Relaxed structures: ZrO2

In ZrO2, one Zr atom in 8 was replaced by Sc or Y. All runs used one cell of 24 atoms, in which the atoms and the lattice relaxed.

Sc substituting for Zr in ZrO2 (P21/c), 1 in 8, relaxed in PBE:
24
Lattice="4.3121 -0.0016 5.2482 -5.2254 5.228 0.0251 -5.2221 -5.2248 0.0257" pbc="T T T"
O -2.353 1.331 0.117
O -7.628 1.366 0.161
O -5.691 -0.922 0.846
O -0.462 -0.915 0.8
Zr -9.16 0.218 1.133
Zr -3.968 0.213 1.124
Zr -1.724 2.824 1.531
Zr -1.729 -2.374 1.558
O -5.204 -3.532 1.853
O -5.234 1.686 1.857
O -3.319 -1.296 2.516
O -3.299 3.959 2.541
O -2.857 1.286 2.74
O -2.828 -3.957 2.765
O -0.915 -1.704 3.439
O -0.931 3.521 3.444
Zr -4.4 -2.816 3.765
Zr -4.411 2.387 3.752
Sc -2.157 -0.199 4.197
Zr 3.045 -0.221 4.151
O -5.669 0.908 4.486
O -0.424 0.931 4.478
O 1.474 -1.326 5.141
O -3.779 -1.35 5.194
